Relaxed structures: Ag2Cu7

Films of Ag2Cu7 were cut with (001), (110) or (101) faces. Each has the bulk's composition, and bare surfaces. The in-plane lattice was held at the bulk's, and all atoms relaxed.

Ag2Cu7 (I4/mmm), relaxed in PBEsol:
{"group": "I4/mmm", "cell": {"a": 2.73, "c": 30.322}, "sites": [["Ag", "4e", 0, 0, 0.2143], ["Cu", "2a", 0, 0, 0], ["Cu", "4e", 0, 0, 0.1018], ["Cu", "4e", 0, 0, 0.3474], ["Cu", "4e", 0, 0, 0.4491]]}

The (001) surface of Ag2Cu7 (I4/mmm), 15.2 Å film, relaxed in r2SCAN:
9
Lattice="2.7547 0 0 0 2.7547 0 0 0 25.9955" pbc="T T F"
Ag 1.377 1.377 6.55
Cu 0 0 8.412
Cu 1.377 1.377 9.954
Cu 0 0 11.473
Cu 1.377 1.377 12.998
Cu 0 0 14.522
Cu 1.377 1.377 16.042
Cu 0 0 17.584
Ag 1.377 1.377 19.446

The (001) surface of Ag2Cu7 (I4/mmm), 15.2 Å film, relaxed in PBEsol:
9
Lattice="2.7297 0 0 0 2.7297 0 0 0 25.9955" pbc="T T F"
Ag 1.365 1.365 6.517
Cu 0 0 8.362
Cu 1.365 1.365 9.92
Cu 0 0 11.458
Cu 1.365 1.365 12.998
Cu 0 0 14.538
Cu 1.365 1.365 16.075
Cu 0 0 17.633
Ag 1.365 1.365 19.478

The (110) surface of Ag2Cu7 (I4/mmm), 7.7 Å film, relaxed in r2SCAN:
36
Lattice="3.8957 0 0 -1.9479 15.1575 0 0 0 18.7905" pbc="T T F"
Ag 1.948 6.43 6.294
Ag 0 8.728 6.294
Cu 1.948 0 6.553
Cu 0 1.565 6.588
Cu 1.948 3.08 6.599
Cu 0 4.574 6.587
Cu 1.948 10.584 6.587
Cu 0 12.078 6.599
Cu 1.948 13.593 6.588
Ag 0 6.552 8.341
Ag 1.948 8.606 8.341
Cu 0 0 8.426
Cu 1.948 1.53 8.439
Cu 1.948 4.713 8.412
Cu 0 10.444 8.412
Cu 0 13.627 8.439
Cu 0 3.114 8.486
Cu 1.948 12.043 8.486
Cu 1.948 3.114 10.304
Cu 0 12.043 10.304
Cu 1.948 0 10.364
Cu 0 1.53 10.352
Cu 0 4.713 10.379
Ag 1.948 6.552 10.45
Ag 0 8.606 10.45
Cu 1.948 10.444 10.379
Cu 1.948 13.627 10.352
Cu 0 0 12.237
Cu 1.948 1.565 12.203
Cu 0 3.08 12.192
Cu 1.948 4.574 12.204
Cu 0 10.584 12.204
Cu 1.948 12.078 12.192
Cu 0 13.593 12.203
Ag 0 6.43 12.496
Ag 1.948 8.728 12.496

The (110) surface of Ag2Cu7 (I4/mmm), 7.7 Å film, relaxed in PBEsol:
36
Lattice="3.8604 0 0 -1.9302 15.1611 0 0 0 18.7905" pbc="T T F"
Ag 1.93 6.466 6.321
Ag 0 8.695 6.321
Cu 1.93 0 6.596
Cu 0 1.583 6.622
Cu 1.93 3.116 6.627
Cu 0 4.627 6.602
Cu 1.93 10.534 6.602
Cu 0 12.045 6.627
Cu 1.93 13.579 6.622
Cu 0 0 8.442
Cu 1.93 4.758 8.422
Ag 0 6.572 8.352
Ag 1.93 8.589 8.352
Cu 0 10.404 8.422
Cu 1.93 1.556 8.454
Cu 0 3.154 8.491
Cu 1.93 12.007 8.491
Cu 0 13.605 8.454
Cu 1.93 0 10.348
Cu 0 1.556 10.336
Cu 1.93 3.154 10.3
Cu 0 12.007 10.3
Cu 1.93 13.605 10.336
Cu 0 4.758 10.369
Ag 1.93 6.572 10.438
Ag 0 8.589 10.438
Cu 1.93 10.404 10.369
Cu 0 0 12.194
Cu 1.93 1.583 12.168
Cu 0 3.116 12.163
Cu 1.93 4.627 12.189
Cu 0 10.534 12.189
Cu 1.93 12.045 12.163
Cu 0 13.579 12.168
Ag 0 6.466 12.469
Ag 1.93 8.695 12.469

The (101) surface of Ag2Cu7 (I4/mmm), 10.9 Å film, relaxed in r2SCAN:
36
Lattice="2.7547 0 0 -1.3774 15.22 0 0 0 23.5979" pbc="T T F"
Cu 1.377 1.273 6.672
Cu 1.377 4.452 6.955
Ag 1.377 8.989 7.132
Cu 1.377 11.745 7.297
Cu 1.377 14.649 7.596
Cu 0 2.755 8.012
Ag 0 6.478 8.009
Cu 0 13.032 8.821
Cu 0 10.464 8.89
Cu 1.377 0.94 9.108
Cu 1.377 4.346 9.405
Ag 1.377 8.344 9.863
Cu 1.377 14.45 10.293
Cu 0 2.547 10.522
Cu 1.377 11.775 10.495
Ag 0 6.049 10.917
Cu 1.377 0.776 11.649
Cu 0 9.999 11.551
Cu 0 13.22 11.949
Cu 1.377 3.998 12.047
Ag 1.377 7.947 12.68
Cu 0 2.221 13.102
Cu 1.377 11.45 13.076
Cu 1.377 14.766 13.305
Ag 0 5.652 13.735
Cu 0 9.651 14.193
Cu 0 13.056 14.49
Cu 1.377 3.533 14.708
Cu 1.377 0.964 14.777
Ag 1.377 7.518 15.589
Cu 1.377 11.241 15.586
Cu 1.377 14.568 16.002
Cu 0 2.251 16.301
Ag 0 5.007 16.466
Cu 0 9.545 16.643
Cu 0 12.724 16.925

The (101) surface of Ag2Cu7 (I4/mmm), 10.9 Å film, relaxed in PBEsol:
36
Lattice="2.7297 0 0 -1.3648 15.2224 0 0 0 23.5979" pbc="T T F"
Cu 1.365 1.293 6.706
Cu 1.365 4.479 6.986
Ag 1.365 8.944 7.182
Cu 1.365 11.658 7.297
Cu 1.365 14.666 7.63
Cu 0 2.78 8.046
Ag 0 6.477 8.061
Cu 0 12.99 8.787
Cu 0 10.43 8.928
Cu 1.365 0.961 9.129
Cu 1.365 4.368 9.433
Ag 1.365 8.319 9.881
Cu 1.365 14.426 10.256
Cu 0 2.558 10.546
Cu 1.365 11.785 10.508
Ag 0 6.057 10.933
Cu 0 9.978 11.539
Cu 1.365 0.747 11.637
Cu 0 13.251 11.961
Cu 1.365 4.021 12.059
Ag 1.365 7.941 12.665
Cu 0 2.213 13.09
Cu 1.365 11.441 13.052
Cu 1.365 14.795 13.342
Ag 0 5.679 13.717
Cu 0 9.631 14.165
Cu 0 13.037 14.469
Cu 1.365 3.569 14.67
Cu 1.365 1.009 14.811
Ag 1.365 7.522 15.537
Cu 1.365 11.219 15.552
Cu 1.365 14.555 15.968
Cu 0 2.341 16.301
Ag 0 5.054 16.415
Cu 0 9.52 16.611
Cu 0 12.706 16.892
